Relaxed structures: Al2BAs3

In Al2BAs3, one As atom in 12 (next to 1 B) was replaced by Si, Ge or Se. All runs used one cell of 24 atoms, in which the atoms and the lattice relaxed.

Si substituting for As (next to 1 B) in Al2BAs3 (P3m1), 1 in 12, relaxed in PBE (GPAW):
{"group": "P3m1", "cell": {"a": 7.636, "c": 9.642}, "sites": [["Al", "1b", "1/3", "2/3", 0.9879], ["Al", "1c", "2/3", "1/3", 0.3473], ["Al", "3d", 0.1677, 0.3355, 0.3462], ["Al", "3d", 0.3245, 0.1622, 0.9927], ["As", "1b", "1/3", "2/3", 0.2426], ["As", "1c", "2/3", "1/3", 0.6054], ["As", "3d", 0.1674, 0.3348, 0.6044], ["As", "3d", 0.3335, 0.1668, 0.2477], ["As", "3d", 0.5013, 0.0027, 0.8902], ["B", "1a", 0, 0, 0.6718], ["B", "3d", 0.5, 0, 0.6739], ["Si", "1a", 0, 0, 0.8798]]}

Ge substituting for As (next to 1 B) in Al2BAs3 (P3m1), 1 in 12, relaxed in PBE (GPAW):
{"group": "P3m1", "cell": {"a": 7.646, "c": 9.661}, "sites": [["Al", "1b", "1/3", "2/3", 0.9874], ["Al", "1c", "2/3", "1/3", 0.3486], ["Al", "3d", 0.1681, 0.3363, 0.3456], ["Al", "3d", 0.3293, 0.1646, 0.9943], ["As", "1b", "1/3", "2/3", 0.2415], ["As", "1c", "2/3", "1/3", 0.6059], ["As", "3d", 0.1675, 0.3351, 0.6035], ["As", "3d", 0.3342, 0.1671, 0.2487], ["As", "3d", 0.501, 0.002, 0.8898], ["B", "1a", 0, 0, 0.6684], ["B", "3d", 0.5002, 0.0005, 0.6736], ["Ge", "1a", 0, 0, 0.8819]]}

Se substituting for As (next to 1 B) in Al2BAs3 (P3m1), 1 in 12, relaxed in PBE (GPAW):
{"group": "P3m1", "cell": {"a": 7.676, "c": 9.578}, "sites": [["Al", "1b", "1/3", "2/3", 0.9932], ["Al", "1c", "2/3", "1/3", 0.345], ["Al", "3d", 0.1659, 0.3318, 0.3473], ["Al", "3d", 0.3465, 0.1733, 0.9921], ["As", "1b", "1/3", "2/3", 0.2501], ["As", "1c", "2/3", "1/3", 0.6051], ["As", "3d", 0.0039, 0.502, 0.888], ["As", "3d", 0.1662, 0.3323, 0.6064], ["As", "3d", 0.3323, 0.1662, 0.2465], ["B", "1a", 0, 0, 0.6642], ["B", "3d", 0.5008, 0.0016, 0.6698], ["Se", "1a", 0, 0, 0.892]]}
